Relaxed structures: Mg3Ni2In2

One point defect at a time was put into Mg3Ni2In2: Ni-on-Mg antisite (14-fold site); In vacancy. The perfect cell has 28 atoms. Its lattice was held, and the atoms relaxed.

Mg3Ni2In2 (R-3m), relaxed in optPBE-vdW (VASP):
{"group": "R-3m", "cell": {"a": 4.556, "c": 21.272}, "sites": [["In", "6c", 0, 0, 0.4007], ["Mg", "3a", 0, 0, 0], ["Mg", "6c", 0, 0, 0.1367], ["Ni", "6c", 0, 0, 0.262]]}

A neutral Ni-on-Mg antisite (14-fold site) in Mg3Ni2In2 (R-3m), 28-atom cell, relaxed in r2SCAN (our DFT code):
{"group": "R-3m", "cell": {"a": 9.009, "c": 21.021}, "sites": [["In", "6c", 0, 0, 0.403], ["In", "18h", 0.0099, 0.5049, 0.6066], ["Mg", "6c", 0, 0, 0.1282], ["Mg", "9e", 0, 0.5, 0], ["Mg", "18h", 0.0084, 0.5042, 0.8633], ["Ni", "3a", 0, 0, 0], ["Ni", "6c", 0, 0, 0.264], ["Ni", "18h", 0.0013, 0.5006, 0.263]]}

A neutral Ni-on-Mg antisite (14-fold site) in Mg3Ni2In2 (R-3m), 28-atom cell, relaxed in PBEsol (our DFT code):
{"group": "R-3m", "cell": {"a": 8.977, "c": 20.88}, "sites": [["In", "6c", 0, 0, 0.4032], ["In", "18h", 0.0098, 0.5049, 0.6063], ["Mg", "6c", 0, 0, 0.1286], ["Mg", "9e", 0, 0.5, 0], ["Mg", "18h", 0.0084, 0.5042, 0.8629], ["Ni", "3a", 0, 0, 0], ["Ni", "6c", 0, 0, 0.2645], ["Ni", "18h", 0.0014, 0.5007, 0.2635]]}

A neutral Ni-on-Mg antisite (14-fold site) in Mg3Ni2In2 (R-3m), 28-atom cell, relaxed in optPBE-vdW (VASP):
{"group": "R-3m", "cell": {"a": 9.112, "c": 21.272}, "sites": [["In", "6c", 0, 0, 0.4033], ["In", "18h", 0.0095, 0.5048, 0.6065], ["Mg", "6c", 0, 0, 0.1284], ["Mg", "9e", 0, 0.5, 0], ["Mg", "18h", 0.0087, 0.5044, 0.8631], ["Ni", "3a", 0, 0, 0], ["Ni", "6c", 0, 0, 0.2613], ["Ni", "18h", 0.0024, 0.5012, 0.2615]]}

A neutral In vacancy in Mg3Ni2In2 (R-3m), 28-atom cell, relaxed in r2SCAN (our DFT code):
{"group": "R3m", "cell": {"a": 9.009, "c": 21.021}, "sites": [["In", "3a", 0, 0, 0.9036], ["In", "9b", 0.1686, 0.3372, 0.2322], ["In", "9b", 0.1709, 0.3418, 0.4294], ["Mg", "3a", 0, 0, 0.3682], ["Mg", "3a", 0, 0, 0.5033], ["Mg", "3a", 0, 0, 0.6477], ["Mg", "9b", 0.1767, 0.3535, 0.9672], ["Mg", "9b", 0.1769, 0.3537, 0.8301], ["Mg", "9b", 0.1957, 0.3914, 0.6965], ["Ni", "3a", 0, 0, 0.2404], ["Ni", "3a", 0, 0, 0.7765], ["Ni", "9b", 0.1672, 0.3343, 0.5681], ["Ni", "9b", 0.1713, 0.3425, 0.0968]]}

A neutral In vacancy in Mg3Ni2In2 (R-3m), 28-atom cell, relaxed in PBEsol (our DFT code):
{"group": "R3m", "cell": {"a": 8.977, "c": 20.88}, "sites": [["In", "3a", 0, 0, 0.904], ["In", "9b", 0.169, 0.3381, 0.2327], ["In", "9b", 0.1711, 0.3423, 0.4291], ["Mg", "3a", 0, 0, 0.3683], ["Mg", "3a", 0, 0, 0.5035], ["Mg", "3a", 0, 0, 0.6492], ["Mg", "9b", 0.1775, 0.3549, 0.9673], ["Mg", "9b", 0.1781, 0.3562, 0.8297], ["Mg", "9b", 0.1979, 0.3958, 0.6961], ["Ni", "3a", 0, 0, 0.2396], ["Ni", "3a", 0, 0, 0.778], ["Ni", "9b", 0.1674, 0.3349, 0.567], ["Ni", "9b", 0.1711, 0.3422, 0.0974]]}

A neutral In vacancy in Mg3Ni2In2 (R-3m), 28-atom cell, relaxed in optPBE-vdW (VASP) (doubtful: this method may have relaxed the cell to another structure than the given one):
{"group": "R3m", "cell": {"a": 9.112, "c": 21.272}, "sites": [["In", "3a", 0, 0, 0.8851], ["In", "9b", 0.1682, 0.3363, 0.2393], ["In", "9b", 0.1714, 0.3428, 0.4421], ["Mg", "3a", 0, 0, 0.3655], ["Mg", "3a", 0, 0, 0.5015], ["Mg", "3a", 0, 0, 0.6376], ["Mg", "9b", 0.0104, 0.5052, 0.6325], ["Mg", "9b", 0.1689, 0.3377, 0.697], ["Mg", "9b", 0.2114, 0.4228, 0.8245], ["Ni", "3a", 0, 0, 0.2454], ["Ni", "3a", 0, 0, 0.7571], ["Ni", "9b", 0.0009, 0.5004, 0.2401], ["Ni", "9b", 0.1716, 0.3433, 0.0939]]}
